Relaxed structures: Sc3AsS

In Sc3AsS, every Sc atom was replaced by Y or La. Each began in the structure of Sc3AsS, and the atoms and the lattice relaxed within its symmetry.

Sc3AsS (P21/m), relaxed in HSE06:
{"group": "P2_1/m", "cell": {"a": 7.304, "b": 3.683, "c": 7.606, "beta": 97.48}, "sites": [["As", "2e", 0.1464, 0.75, 0.7448], ["S", "2e", 0.3514, 0.25, 0.3337], ["Sc", "2e", 0.1147, 0.75, 0.3731], ["Sc", "2e", 0.1721, 0.25, 0.0211], ["Sc", "2e", 0.4051, 0.25, 0.6701]]}

Y3AsS (P21/m), relaxed in PBEsol:
{"group": "P2_1/m", "cell": {"a": 7.627, "b": 3.905, "c": 8.14, "beta": 98.23}, "sites": [["As", "2e", 0.1448, 0.75, 0.7499], ["S", "2e", 0.3499, 0.25, 0.3441], ["Y", "2e", 0.1151, 0.75, 0.3771], ["Y", "2e", 0.1876, 0.25, 0.0247], ["Y", "2e", 0.4129, 0.25, 0.678]]}

Y3AsS (P21/m), relaxed in HSE06:
{"group": "P2_1/m", "cell": {"a": 7.888, "b": 3.902, "c": 8.335, "beta": 100.86}, "sites": [["As", "2e", 0.1606, 0.75, 0.7271], ["S", "2e", 0.3441, 0.25, 0.3419], ["Y", "2e", 0.1079, 0.75, 0.3674], ["Y", "2e", 0.1919, 0.25, 0.0139], ["Y", "2e", 0.4167, 0.25, 0.6745]]}

La3AsS (P21/m), relaxed in PBEsol:
{"group": "P2_1/m", "cell": {"a": 8.006, "b": 4.126, "c": 8.58, "beta": 95.52}, "sites": [["As", "2e", 0.1378, 0.75, 0.7698], ["La", "2e", 0.1079, 0.75, 0.3788], ["La", "2e", 0.1977, 0.25, 0.0383], ["La", "2e", 0.4149, 0.25, 0.687], ["S", "2e", 0.3501, 0.25, 0.357]]}

La3AsS (P21/m), relaxed in HSE06:
{"group": "P2_1/m", "cell": {"a": 8.105, "b": 4.181, "c": 8.779, "beta": 96.77}, "sites": [["As", "2e", 0.1412, 0.75, 0.7631], ["La", "2e", 0.1081, 0.75, 0.3773], ["La", "2e", 0.1949, 0.25, 0.0328], ["La", "2e", 0.4147, 0.25, 0.6814], ["S", "2e", 0.3494, 0.25, 0.3529]]}

Y3AsS (P21/m), held on the lattice of Sc3AsS, relaxed in r2SCAN:
{"group": "P2_1/m", "cell": {"a": 7.307, "b": 3.698, "c": 7.599, "beta": 96.98}, "sites": [["As", "2e", 0.1353, 0.75, 0.7619], ["S", "2e", 0.3577, 0.25, 0.3586], ["Y", "2e", 0.12, 0.75, 0.3852], ["Y", "2e", 0.193, 0.25, 0.035], ["Y", "2e", 0.4175, 0.25, 0.7086]]}

Y3AsS (P21/m), held on the lattice of Sc3AsS, relaxed in PBEsol:
{"group": "P2_1/m", "cell": {"a": 7.169, "b": 3.669, "c": 7.525, "beta": 96.47}, "sites": [["As", "2e", 0.1378, 0.75, 0.7693], ["S", "2e", 0.3544, 0.25, 0.362], ["Y", "2e", 0.1138, 0.75, 0.3847], ["Y", "2e", 0.1983, 0.25, 0.0397], ["Y", "2e", 0.4191, 0.25, 0.7054]]}

Y3AsS (P21/m), held on the lattice of Sc3AsS, relaxed in HSE06:
{"group": "P2_1/m", "cell": {"a": 7.304, "b": 3.682, "c": 7.607, "beta": 97.52}, "sites": [["As", "2e", 0.1349, 0.75, 0.7603], ["S", "2e", 0.3578, 0.25, 0.3568], ["Y", "2e", 0.1217, 0.75, 0.386], ["Y", "2e", 0.1912, 0.25, 0.0335], ["Y", "2e", 0.4168, 0.25, 0.7066]]}
